Relaxed structures: In2CO

One point defect at a time was put into In2CO: C vacancy; In vacancy (next to 3 C and 1 O). The perfect cell has 36 atoms. Its lattice was held, and the atoms relaxed.

A neutral C vacancy in In2CO (P3m1), 36-atom cell, relaxed in PBE (Quantum ESPRESSO):
{"group": "R3m", "cell": {"a": 11.09, "c": 17.208}, "sites": [["C", "3a", 0, 0, 0.5612], ["C", "3a", 0, 0, 0.9098], ["C", "18c", 0.0022, 0.3338, 0.2412], ["In", "3a", 0, 0, 0.1214], ["In", "3a", 0, 0, 0.4314], ["In", "3a", 0, 0, 0.7828], ["In", "9b", 0.2169, 0.4339, 0.9422], ["In", "9b", 0.2171, 0.1086, 0.5998], ["In", "9b", 0.222, 0.444, 0.6053], ["In", "18c", 0.0023, 0.3385, 0.448], ["O", "9b", 0.2092, 0.4184, 0.071], ["O", "9b", 0.212, 0.424, 0.7348], ["O", "9b", 0.2195, 0.1097, 0.7359]]}

A neutral In vacancy (next to 3 C and 1 O) in In2CO (P3m1), 36-atom cell, relaxed in PBE (Quantum ESPRESSO):
{"group": "R3m", "cell": {"a": 11.09, "c": 17.208}, "sites": [["C", "9b", 0.0888, 0.5444, 0.7992], ["C", "9b", 0.1095, 0.2191, 0.7961], ["C", "9b", 0.1107, 0.2214, 0.4587], ["In", "3a", 0, 0, 0.4872], ["In", "3a", 0, 0, 0.8268], ["In", "9b", 0.109, 0.2179, 0.33], ["In", "9b", 0.1098, 0.2195, 0.0075], ["In", "9b", 0.1104, 0.2208, 0.6694], ["In", "18c", 0.0056, 0.3387, 0.4932], ["O", "3a", 0, 0, 0.2962], ["O", "3a", 0, 0, 0.623], ["O", "3a", 0, 0, 0.9628], ["O", "18c", 0.0049, 0.3353, 0.6256]]}
